Relaxed structures: Ga5As4Sb

A uniaxial stress strained Ga5As4Sb along [010]. Positive strain is tensile. Indices refer to the conventional cell of the ordered crystal (Cm). On the cubic axes of the simpler crystal in which As and Sb aren't told apart, [010] is of the type <110>. The atoms and the rest of the lattice relaxed, so that the only stress is the imposed one.

Ga5As4Sb (Cm), -1.5% uniaxial strain along [010], relaxed in PBEsol:
{"group": "Cm", "cell": {"a": 13.494, "b": 4.012, "c": 9.978, "beta": 119.27}, "sites": [["As", "2a", 0.103, 0.5, 0.6584], ["As", "2a", 0.1964, 0, 0.0464], ["As", "2a", 0.3025, 0.5, 0.4523], ["As", "2a", 0.3972, 0, 0.8407], ["Ga", "2a", 0.1103, 0.5, 0.4184], ["Ga", "2a", 0.2027, 0, 0.8039], ["Ga", "2a", 0.2894, 0.5, 0.1981], ["Ga", "2a", 0.4023, 0, 0.5976], ["Ga", "2a", 0.4974, 0.5, 0.9852], ["Sb", "2a", 0.4989, 0.5, 0.2489]]}

Ga5As4Sb (Cm), +1.5% uniaxial strain along [010], relaxed in PBEsol:
{"group": "Cm", "cell": {"a": 13.456, "b": 4.134, "c": 9.93, "beta": 119.9}, "sites": [["As", "2a", 0.104, 0.5, 0.6598], ["As", "2a", 0.1971, 0, 0.0476], ["As", "2a", 0.3034, 0.5, 0.4538], ["As", "2a", 0.398, 0, 0.8417], ["Ga", "2a", 0.1093, 0.5, 0.4168], ["Ga", "2a", 0.2019, 0, 0.8028], ["Ga", "2a", 0.2884, 0.5, 0.197], ["Ga", "2a", 0.4017, 0, 0.5965], ["Ga", "2a", 0.4965, 0.5, 0.9837], ["Sb", "2a", 0.4997, 0.5, 0.2502]]}

Ga5As4Sb (Cm), +3% uniaxial strain along [010], relaxed in PBEsol:
{"group": "Cm", "cell": {"a": 13.438, "b": 4.195, "c": 9.907, "beta": 120.23}, "sites": [["As", "2a", 0.1045, 0.5, 0.6604], ["As", "2a", 0.1975, 0, 0.0482], ["As", "2a", 0.3038, 0.5, 0.4546], ["As", "2a", 0.3983, 0, 0.8423], ["Ga", "2a", 0.1088, 0.5, 0.4161], ["Ga", "2a", 0.2016, 0, 0.8023], ["Ga", "2a", 0.2879, 0.5, 0.1965], ["Ga", "2a", 0.4014, 0, 0.596], ["Ga", "2a", 0.496, 0.5, 0.9829], ["Sb", "2a", 0.0001, 0, 0.2508]]}

Ga5As4Sb (Cm), +3% uniaxial strain along [010], other dimensions held, relaxed in PBEsol:
{"group": "Cm", "cell": {"a": 13.475, "b": 4.195, "c": 9.954, "beta": 119.58}, "sites": [["As", "2a", 0.1042, 0.5, 0.66], ["As", "2a", 0.1975, 0, 0.0481], ["As", "2a", 0.3036, 0.5, 0.4543], ["As", "2a", 0.3984, 0, 0.8424], ["Ga", "2a", 0.1088, 0.5, 0.416], ["Ga", "2a", 0.2015, 0, 0.8022], ["Ga", "2a", 0.2881, 0.5, 0.1966], ["Ga", "2a", 0.4014, 0, 0.5961], ["Ga", "2a", 0.4962, 0.5, 0.9833], ["Sb", "2a", 0.0003, 0, 0.251]]}
